Relaxed structures: SrHfC3N6

Shear strain was applied to SrHfC3N6 between [0001] and [1-100]. The strain is the decrease of the right angle between them, in hundredths of a radian. Indices refer to the conventional cell of the ordered crystal (R3). Only the atoms relaxed in the strained cells.

SrHfC3N6 (R3), +0.75% shear strain between [0001] and [1-100], relaxed in PBEsol (VASP):
11
Lattice="4.836 1.8869 3.2369 4.815 -3.7196 0 4.836 1.8869 -3.2369" pbc="T T T"
N 8.505 -0.376 -2.351
C 9.624 -0.618 -1.898
N 10.743 -0.867 -1.462
N 10.752 1.77 -0.063
Sr 2.758 0.01 0
Hf 12.011 0.045 0
C 9.637 2.01 0.387
N 8.52 2.268 0.837
N 8.507 -1.811 1.526
C 9.62 -1.284 1.512
N 10.732 -0.767 1.512

SrHfC3N6 (R3), +1.5% shear strain between [0001] and [1-100], relaxed in PBEsol (VASP):
11
Lattice="4.843 1.905 3.2369 4.801 -3.7014 0 4.843 1.905 -3.2369" pbc="T T T"
N 8.5 -0.352 -2.347
C 9.621 -0.584 -1.896
N 10.743 -0.822 -1.462
N 10.762 1.82 -0.067
Sr 2.759 0.019 -0.001
Hf 12.011 0.089 -0.001
C 9.647 2.049 0.388
N 8.53 2.295 0.843
N 8.503 -1.782 1.528
C 9.613 -1.248 1.509
N 10.721 -0.724 1.506

SrHfC3N6 (R3), +2.25% shear strain between [0001] and [1-100], relaxed in PBEsol (VASP):
11
Lattice="4.85 1.9232 3.2369 4.787 -3.6833 0 4.85 1.9232 -3.2369" pbc="T T T"
N 8.494 -0.328 -2.343
C 9.619 -0.55 -1.894
N 10.744 -0.777 -1.463
N 10.772 1.869 -0.07
Sr 2.759 0.028 -0.001
Hf 12.011 0.134 -0.001
C 9.657 2.087 0.389
N 8.539 2.323 0.848
N 8.498 -1.753 1.53
C 9.606 -1.212 1.507
N 10.711 -0.681 1.499
